Trigonal SrTaAsO6 from first principles

SrTaAsO6 was modelled from SrTa2O6 (P-31m) by replacing 50% of the Ta by Nb in an ordered pattern, then replacing Nb by As.

Method
Structure relaxed by HSE06 in the program VASP. Also run on that structure: RPA@r2SCAN (VASP). Relaxed separately: r2SCAN (VASP).

Computing times, on virtual CPUs of a shared Intel Xeon server
Method | k-points | One run
HSE06 (VASP) | 3×3×3 | 6.3 min on 6 CPUs
r2SCAN (VASP) | 6×6×5 | 2.2 min on 1 CPU
mBJ (VASP) | 6×6×5 | 3.1 min on 1 CPU
LMBJ (VASP) | 6×6×5 | 3.4 min on 1 CPU
DD-r2SCANH (VASP) | 3×3×3 | 5.7 min on 4 CPUs
RPA@r2SCAN (VASP) | n/a | 57 min on 16 CPUs
HSE06+BSE (VASP) | 6×6×5 | 13 min on 16 CPUs
One run is the wall time to compute the 9-atom cell from scratch, at fixed geometry with those k-points, plus any analysis of its bands, orbitals and charges, which differs between methods. One run of DD-r2SCANH (VASP) leaves out the run for its permittivity. Semilocal runs correct the energies, forces and stresses of HSE06 (VASP) for a coarse k-mesh, and a single run's time leaves them out. The time of a method with +BSE in its name includes its semilocal bands and screening, but not the run whose gap it borrows. The RPA's time for a cell covers about twenty starts of its program, on the primitive cell and several k-meshes, which count as one run.

The RPA's numerical error is about 5 meV per atom in a crystal with a clear gap and 15 in one without, or at times three times that, so it doesn't resolve smaller differences. The HSE06 k-mesh is coarse, which can put its gap about 0.05 eV off.

Structure
The crystal is trigonal (P312). Its primitive cell in POSCAR format:
SrTaAsO6
1.0
0 -2.5619 4.4373
0 5.1238 0
-5.366 0 0
O Sr As Ta
6 1 1 1
Direct
0.3732 0.9789 0.304
0.6057 0.9789 0.696
0.0211 0.3943 0.304
0.0211 0.6268 0.696
0.6057 0.6268 0.304
0.3732 0.3943 0.696
0 0 0
0.3333 0.6667 0.5
0.6667 0.3333 0.5

Sr has 6 O at 2.56 Å; Ta has 6 O at 1.98 Å; As has 6 O at 1.84 Å.

Properties
Property | HSE06 | r2SCAN | RPA@r2SCAN
Band gap (eV) | 4.38 | 3.19 | n/a
Formation energy (eV/atom) | −2.451 | −2.582 | −2.571
Volume per atom (Å³) | 13.56 | 13.58 | n/a
Harmonic-mean electron mass (m_e) | 0.619 | 0.627 | n/a
Harmonic-mean hole mass (m_e) | 6.52 | n/a | n/a

In HSE06 the gap is indirect; the conduction edge is mainly Ta d and As s. LMBJ in the program VASP disagrees on the harmonic-mean electron mass, giving 0.940 m_e. mBJ in the program VASP disagrees on the harmonic-mean electron mass, giving 0.890 m_e. Excitons were added by the Bethe-Salpeter equation (HSE06+BSE, in VASP), on r2SCAN bands moved rigidly to the gap of HSE06. In tests, such excitons' binding energies lay 10 to 90% above those of published calculations. The ions are held still. In a polar crystal their screening weakens the real binding, at times severalfold if it is well under 1 eV. The equation's k-mesh and limited bands can put its refractive index 5% off, or 10% near the absorption edge. HSE06's gap is often 1 to 3 eV too narrow in a wide-gap crystal, and about 1 eV in a thin film, which puts the excitons too low by as much, and an index up to 15% too high. In HSE06+BSE, the lowest direct exciton's binding energy is 0.88 eV and the mean refractive index at 589 nm is 2.00. The binding energy counts from the smallest direct gap, and that exciton is dark or weak.

Stability
At 0 K, PBEsol in the program VASP finds no imaginary vibration at the zone centre.